Crystal record: MgAlInHfO6 (R3)

MgAlInHfO6 was built from MgGa2HfO6 (R3) by replacing 50% of the Ga by Al in an ordered pattern, then replacing Ga by In.

How was it computed?
Structure relaxed by r2SCAN in the program VASP. Relaxed separately: the hybrid HSE06 (VASP), PBEsol (VASP) and the machine-learned potential MACE-MPA-0.

Computing times, on virtual CPUs of a shared AMD EPYC server
Method | k-points | One run
r2SCAN (VASP) | 6×6×6 | 4 min on 1 CPU
PBEsol (VASP) | 6×6×6 | 85 s on 1 CPU
r2SCAN+rVV10 (VASP) | 6×6×6 | 4.1 min on 2 CPUs
DD-r2SCANH (VASP) | 4×4×4 | 9.2 min on 16 CPUs
HSE06 (VASP) | 3×3×3 | 3.5 min on 16 CPUs
MACE-MPA-0 | n/a | under 1 s on 1 CPU
One run is the wall time to compute the 10-atom cell from scratch, at fixed geometry with those k-points, plus any analysis of its bands, orbitals and charges, which differs between methods. One run of DD-r2SCANH (VASP) leaves out the run for its permittivity. Semilocal runs correct the energies, forces and stresses of HSE06 (VASP) for a coarse k-mesh, and a single run's time leaves them out.

The HSE06 k-mesh is coarse, which can put its gap about 0.05 eV off.

Where are the atoms?
The crystal is trigonal (R3). Its primitive cell in POSCAR format:
MgAlInHfO6
1.0
2.5966 1.4992 4.6958
-2.5966 1.4992 4.6958
0 -2.9983 4.6958
O Mg Al In Hf
6 1 1 1 1
Direct
0.6093 0.8812 0.1807
0.8812 0.1807 0.6093
0.1807 0.6093 0.8812
0.4265 0.071 0.701
0.071 0.701 0.4265
0.701 0.4265 0.071
0.0036 0.0036 0.0036
0.7948 0.7948 0.7948
0.2875 0.2875 0.2875
0.4968 0.4968 0.4968

Hf has 6 O at 2.02 to 2.14 Å; Mg has 6 O at 2.08 to 2.18 Å; Al has 6 O at 1.89 to 2.00 Å.

What is known of its stability?
At 0 K, PBEsol finds no imaginary vibration at the zone centre.

What does the calculation predict?
Property | r2SCAN | HSE06 | PBEsol | MACE-MPA-0
Band gap (eV) | 4.37 | 5.43 | 3.59 | n/a
Formation energy (eV/atom) | −3.016 | −2.835 | −2.798 | −2.834
Volume per atom (Å³) | 10.97 | 10.95 | 10.98 | 11.33
Mean static permittivity | n/a | n/a | 13.6 | n/a
Bulk modulus (GPa) | 190 | n/a | 181 | 168
Harmonic-mean electron mass (m_e) | 0.413 | 0.400 | 0.388 | n/a

In r2SCAN the gap is nearly direct; the valence edge is mainly O p.